Relaxed structures: TaW2MoSe8

The amount of Te in TaW2MoSe8 was varied, by putting it in place of one Se atom (site 8 of 8) in cells of 48, 24 and 12 atoms. In each cell the atoms and the lattice relaxed.

TaW2MoSe8 (Cm), relaxed in rVV10:
{"group": "Cm", "cell": {"a": 26.793, "b": 3.393, "c": 5.876, "beta": 102.67}, "sites": [["Mo", "2a", 0.375, 0.5, 0.2071], ["Se", "2a", 0.0587, 0.5, 0.8943], ["Se", "2a", 0.061, 0, 0.3917], ["Se", "2a", 0.189, 0, 0.5198], ["Se", "2a", 0.1913, 0.5, 0.0267], ["Se", "2a", 0.3108, 0, 0.9772], ["Se", "2a", 0.3109, 0.5, 0.4778], ["Se", "2a", 0.4391, 0.5, 0.6059], ["Se", "2a", 0.4392, 0, 0.1056], ["Ta", "2a", 0.125, 0, 0.7996], ["W", "2a", 0.125, 0.5, 0.2847], ["W", "2a", 0.375, 0, 0.7096]]}

Te substituting for Se (site 8 of 8) in TaW2MoSe8 (Cm), 3.12% Te, relaxed in r2SCAN+D3(BJ):
48
Lattice="-1.2043 -6.6919 5.6718 1.2041 -6.6921 -5.6721 13.3229 1.6731 -0.1318" pbc="T T T"
Mo 10.937 -5.019 -4.598
W 4.22 -4.975 -4.147
Te 2.211 -6.692 -3.492
Se 8.922 -8.364 -3.042
Se 8.926 -5.02 -3.041
Se 5.529 -6.692 -2.786
Se 5.615 -3.362 -2.771
Se 12.135 -8.365 -2.36
Se 12.129 -5.019 -2.352
Se 12.135 -1.673 -2.36
W 10.326 -10.037 -1.754
W 10.325 -6.695 -1.748
W 10.326 -3.344 -1.749
Ta 3.602 -10.092 -1.149
Ta 3.575 -6.692 -1.08
Ta 3.602 -3.292 -1.149
Se 1.719 -11.719 -0.643
Se 1.75 -8.392 -0.571
Se 1.75 -4.992 -0.571
Se 1.719 -1.664 -0.643
Se 8.322 -10.039 -0.21
Se 8.317 -6.691 -0.211
Se 8.319 -3.346 -0.209
Se 8.324 0.001 -0.21
Se 5.091 -11.733 0.093
Se 5.054 -8.386 0.112
Se 5.054 -4.997 0.112
Se 5.092 -1.651 0.093
Se 11.533 -10.031 0.468
Se 11.538 -6.693 0.474
Se 11.538 -3.345 0.473
Se 11.534 -0.007 0.468
Mo 9.726 -8.363 1.073
Mo 9.729 -5.019 1.071
Mo 9.727 -1.675 1.074
W 3.016 -1.717 1.526
W 3.016 -8.361 1.621
W 3.016 -5.023 1.622
Se 1.208 -10.031 2.22
Se 1.191 -6.692 2.206
Se 1.208 -3.352 2.22
Se 7.719 -8.365 2.63
Se 7.721 -5.018 2.628
Se 4.436 -6.692 2.903
Se 4.41 -3.33 2.901
Se 10.931 -5.019 3.31
W 9.123 -6.692 3.918
Ta 2.401 -6.692 4.464

Te substituting for Se (site 8 of 8) in TaW2MoSe8 (Cm), 3.12% Te, relaxed in rVV10:
48
Lattice="-1.2232 -6.7989 5.7622 1.2231 -6.799 -5.7623 13.4467 1.6998 -0.1522" pbc="T T T"
Mo 11.044 -5.099 -4.685
W 4.261 -5.053 -4.194
Te 2.213 -6.799 -3.558
Se 8.991 -8.497 -3.105
Se 8.996 -5.1 -3.104
Se 5.612 -6.799 -2.835
Se 5.693 -3.405 -2.816
Se 12.269 -8.499 -2.41
Se 12.26 -5.099 -2.402
Se 12.269 -1.699 -2.41
W 10.424 -10.198 -1.795
W 10.424 -6.802 -1.788
W 10.424 -3.396 -1.789
Ta 3.638 -10.217 -1.183
Ta 3.637 -3.381 -1.184
Ta 3.613 -6.799 -1.12
Se 1.733 -11.895 -0.651
Se 1.733 -1.703 -0.651
Se 1.741 -8.516 -0.594
Se 1.741 -5.082 -0.594
Se 8.383 -10.199 -0.227
Se 8.378 -6.798 -0.228
Se 8.38 -3.4 -0.226
Se 8.384 0.001 -0.227
Se 5.139 -11.908 0.092
Se 5.129 -8.509 0.106
Se 5.129 -5.089 0.106
Se 5.139 -1.69 0.092
Se 11.655 -10.191 0.463
Se 11.663 -6.799 0.47
Se 11.662 -3.399 0.47
Se 11.656 -0.007 0.464
Mo 9.815 -8.495 1.077
Mo 9.819 -5.099 1.075
Mo 9.815 -1.702 1.077
W 3.045 -8.496 1.625
W 3.045 -5.102 1.625
W 3.038 -1.746 1.568
Se 1.193 -10.182 2.25
Se 1.192 -6.799 2.24
Se 1.193 -3.416 2.25
Se 7.77 -8.499 2.657
Se 7.772 -5.099 2.655
Se 4.478 -6.799 2.946
Se 4.469 -3.394 2.946
Se 11.046 -5.099 3.351
W 9.202 -6.799 3.967
Ta 2.412 -6.799 4.552

Te substituting for Se (site 8 of 8) in TaW2MoSe8 (Cm), 6.25% Te, relaxed in r2SCAN+D3(BJ):
24
Lattice="-1.2051 -3.3533 5.6835 1.2056 -3.3501 -5.6815 13.3812 1.6748 -0.1229" pbc="T T T"
Mo 10.968 -1.674 -4.605
Te 2.23 -3.338 -3.502
Se 8.959 -1.675 -3.044
Se 5.613 -3.328 -2.782
Se 12.16 -1.674 -2.357
W 10.356 -3.353 -1.752
W 10.356 0.003 -1.752
Ta 3.636 -3.425 -1.128
Se 1.726 -5.026 -0.614
Se 1.829 -1.675 -0.581
Se 8.352 -3.353 -0.206
Se 8.352 0.001 -0.206
Se 5.16 -5.034 0.119
Se 5.061 -1.671 0.104
Se 11.564 -3.345 0.472
Se 11.564 -0.006 0.472
Mo 9.755 -1.676 1.079
W 3.06 -5.005 1.541
W 3.046 -1.705 1.647
Se 1.24 -3.374 2.234
Se 7.748 -1.677 2.64
Se 4.452 -3.379 2.919
Se 10.961 -1.677 3.321
Ta 2.434 -3.279 4.53

Te substituting for Se (site 8 of 8) in TaW2MoSe8 (Cm), 6.25% Te, relaxed in rVV10:
24
Lattice="-1.2245 -3.4061 5.7752 1.2246 -3.406 -5.7751 13.4946 1.7029 -0.1457" pbc="T T T"
Mo 11.07 -1.703 -4.694
Te 2.24 -3.406 -3.564
Se 9.021 -1.704 -3.109
Se 5.674 -3.405 -2.834
Se 12.286 -1.703 -2.408
W 10.447 -3.408 -1.794
W 10.447 0.002 -1.794
Ta 3.664 -3.409 -1.147
Se 1.771 -5.11 -0.618
Se 1.776 -1.702 -0.617
Se 8.406 -3.408 -0.224
Se 8.407 0.002 -0.223
Se 5.173 -5.116 0.104
Se 5.169 -1.697 0.103
Se 11.68 -3.399 0.467
Se 11.68 -0.007 0.467
Mo 9.837 -1.703 1.082
W 3.077 -5.076 1.6
W 3.077 -1.736 1.604
Se 1.224 -3.407 2.263
Se 7.792 -1.703 2.668
Se 4.504 -3.407 2.964
Se 11.068 -1.703 3.362
Ta 2.446 -3.403 4.593

Te substituting for Se (site 8 of 8) in TaW2MoSe8 (Cm), 12.5% Te, relaxed in r2SCAN+D3(BJ):
12
Lattice="0 3.3695 0 -1.2105 0 5.7091 13.4455 -1.6848 -0.1215" pbc="T T T"
Se 5.175 1.685 0.112
Se 11.586 0 0.467
Mo 9.786 1.685 1.082
W 3.115 1.685 1.577
Te 1.084 0 2.208
Se 7.779 1.685 2.653
Se 4.453 0 2.927
Se 10.977 1.685 3.338
W 9.173 0 3.947
Ta 2.483 0 4.598
Se 0.624 1.685 5.113
Se 7.175 0 5.504

Te substituting for Se (site 8 of 8) in TaW2MoSe8 (Cm), 12.5% Te, relaxed in rVV10:
12
Lattice="0 3.4236 0 -1.2287 0 5.7998 13.5757 -1.7118 -0.1388" pbc="T T T"
Se 5.239 1.712 0.109
Se 11.715 0 0.465
Mo 9.881 1.712 1.089
W 3.142 1.712 1.6
Te 1.072 0 2.238
Se 7.836 1.712 2.683
Se 4.51 0 2.971
Se 11.098 1.712 3.381
W 9.258 0 3.999
Ta 2.5 0 4.663
Se 0.607 1.712 5.188
Se 7.223 0 5.58
